Relaxed structures: Zr4PtIn3

In Zr4PtIn3, a fraction x of the In atoms was replaced by Ga. Every composition used one cell of 16 atoms with 6 of these sites, and the atoms and the lattice relaxed.

Zr4PtIn2Ga (I4/mmm), relaxed in PBEsol:
{"group": "I4/mmm", "cell": {"a": 4.33, "c": 33.422}, "sites": [["Ga", "4e", 0, 0, 0.1197], ["In", "4e", 0, 0, 0.2499], ["In", "4e", 0, 0, 0.3802], ["Pt", "2a", 0, 0, 0], ["Pt", "2b", 0, 0, 0.5], ["Zr", "8g", 0, 0.5, 0.0565], ["Zr", "8g", 0, 0.5, 0.1824]]}

Zr4PtIn2Ga (I4/mmm), relaxed in HSE06:
{"group": "I4/mmm", "cell": {"a": 4.371, "c": 33.664}, "sites": [["Ga", "4e", 0, 0, 0.1194], ["In", "4e", 0, 0, 0.2499], ["In", "4e", 0, 0, 0.3804], ["Pt", "2a", 0, 0, 0], ["Pt", "2b", 0, 0, 0.5], ["Zr", "8g", 0, 0.5, 0.0561], ["Zr", "8g", 0, 0.5, 0.1826]]}

Zr8Pt2In3Ga3 (I4/mmm), relaxed in PBEsol:
{"group": "I4/mmm", "cell": {"a": 4.313, "c": 33.028}, "sites": [["Ga", "2b", 0, 0, 0.5], ["Ga", "4e", 0, 0, 0.1285], ["In", "2a", 0, 0, 0], ["In", "4e", 0, 0, 0.372], ["Pt", "4e", 0, 0, 0.2507], ["Zr", "8g", 0, 0.5, 0.0638], ["Zr", "8g", 0, 0.5, 0.1926]]}

Zr8Pt2In3Ga3 (I4/mmm), relaxed in HSE06 (doubtful: the cells may differ in a second way, such as a distortion that only some of them made, so their differences needn't come from the stated change):
{"group": "I4/mmm", "cell": {"a": 4.359, "c": 33.287}, "sites": [["Ga", "2b", 0, 0, 0.5], ["Ga", "4e", 0, 0, 0.1293], ["In", "2a", 0, 0, 0], ["In", "4e", 0, 0, 0.3718], ["Pt", "4e", 0, 0, 0.2541], ["Zr", "8g", 0, 0.5, 0.064], ["Zr", "8g", 0, 0.5, 0.1929]]}

Zr8Pt2InGa5 (I4/mmm), relaxed in PBEsol:
{"group": "I4/mmm", "cell": {"a": 4.264, "c": 32.331}, "sites": [["Ga", "2b", 0, 0, 0.5], ["Ga", "4e", 0, 0, 0.1286], ["Ga", "4e", 0, 0, 0.3714], ["In", "2a", 0, 0, 0], ["Pt", "4e", 0, 0, 0.2501], ["Zr", "8g", 0, 0.5, 0.0675], ["Zr", "8g", 0, 0.5, 0.19]]}

Zr8Pt2InGa5 (I4/mmm), relaxed in HSE06 (doubtful: the cells may differ in a second way, such as a distortion that only some of them made, so their differences needn't come from the stated change):
{"group": "I4/mmm", "cell": {"a": 4.303, "c": 32.631}, "sites": [["Ga", "2b", 0, 0, 0.5], ["Ga", "4e", 0, 0, 0.1292], ["Ga", "4e", 0, 0, 0.3712], ["In", "2a", 0, 0, 0], ["Pt", "4e", 0, 0, 0.2533], ["Zr", "8g", 0, 0.5, 0.0675], ["Zr", "8g", 0, 0.5, 0.1904]]}

Zr4PtGa3 (P4/mmm), relaxed in r2SCAN:
{"group": "P4/mmm", "cell": {"a": 3.041, "c": 15.998}, "sites": [["Ga", "1d", 0.5, 0.5, 0.5], ["Ga", "2h", 0.5, 0.5, 0.2469], ["Pt", "1c", 0.5, 0.5, 0], ["Zr", "2g", 0, 0, 0.1217], ["Zr", "2g", 0, 0, 0.3737]]}

Zr4PtGa3 (P4/mmm), relaxed in PBEsol:
{"group": "P4/mmm", "cell": {"a": 3.01, "c": 15.885}, "sites": [["Ga", "1d", 0.5, 0.5, 0.5], ["Ga", "2h", 0.5, 0.5, 0.2476], ["Pt", "1c", 0.5, 0.5, 0], ["Zr", "2g", 0, 0, 0.1222], ["Zr", "2g", 0, 0, 0.374]]}

Zr4PtGa3 (P4/mmm), relaxed in HSE06:
{"group": "P4/mmm", "cell": {"a": 3.029, "c": 16.08}, "sites": [["Ga", "1d", 0.5, 0.5, 0.5], ["Ga", "2h", 0.5, 0.5, 0.2466], ["Pt", "1c", 0.5, 0.5, 0], ["Zr", "2g", 0, 0, 0.1214], ["Zr", "2g", 0, 0, 0.3738]]}
